Crystal record: Pb2Si3C3 (Pm)

This crystal was built from Ge2Si3C3 (Pm; itself made from C by substitution) by replacing Ge by Pb.

Structure relaxed by r2SCAN in our DFT code. Relaxed separately: the hybrid HSE06 (our DFT code), PBEsol (our DFT code) and the machine-learned potential PET-OMat-S.

Computing times, on virtual CPUs of a shared AMD EPYC server
Method | k-points | One run
r2SCAN (our DFT code) | 8×12×6 | 2.5 min on 1 CPU
PBEsol (our DFT code) | 8×12×6 | 90 s on 1 CPU
r2SCAN+SOC (our DFT code) | 8×12×6 | 3 min on 2 CPUs
MS-B86bl (VASP) | 8×12×6 | not given
HSE06 (our DFT code) | 7×10×5 | 2.5 min on 4 CPUs
PET-OMat-S | n/a | under 1 s on 1 CPU
One run is the wall time to compute the 8-atom cell from scratch, at fixed geometry with those k-points, plus any analysis of its bands, orbitals and charges, which differs between methods.

An atom moved by 1.0 Å as the cell relaxed, so its bonds may not be those that it was built with. The cell's proportions changed by 53% as it relaxed. A machine-learned potential finds that this structure, once disturbed, distorts and gains at least 7 meV per atom. The formation energy's elemental references include diamond-cubic C. HSE06 tends to make a metal's bands too wide and its moments too large, so a GGA is often nearer to measurement. The density of states is a broadened average over interpolated bands, and can be 20% or more from the value at the Fermi level itself.

Formation energy (eV/atom): r2SCAN gives 0.327, HSE06 gives 0.401, PBEsol gives 0.344, PET-OMat-S gives 0.355
Volume per atom (Å³): r2SCAN gives 16.44, HSE06 gives 16.11, PBEsol gives 15.93, PET-OMat-S gives 16.69
Density of states at E_F (states/eV per atom): r2SCAN gives 0.27, HSE06 gives 0.24, PBEsol gives 0.27
Highest phonon at Γ (cm⁻¹): r2SCAN gives 936, HSE06 gives 978, PBEsol gives 977, PET-OMat-S gives 888

It has no band gap in r2SCAN. It has none in HSE06 either.

At 0 K, r2SCAN finds a vibration that is very soft or unstable. In r2SCAN it is unstable against its elements.

The crystal is monoclinic (Pm). Its primitive cell in extended XYZ format, in Å:
8
Lattice="4.4597 0 0.6336 0 3.1323 0 0.869 0 9.5393" pbc="T T T"
C 3.245 1.566 0.504
C 2.132 0 8.225
C 2.183 1.566 1.617
Si 5.19 0 10.089
Si 3.147 1.566 8.357
Si 1.171 0 1.873
Pb 0.881 0 6.086
Pb 3.367 1.566 3.941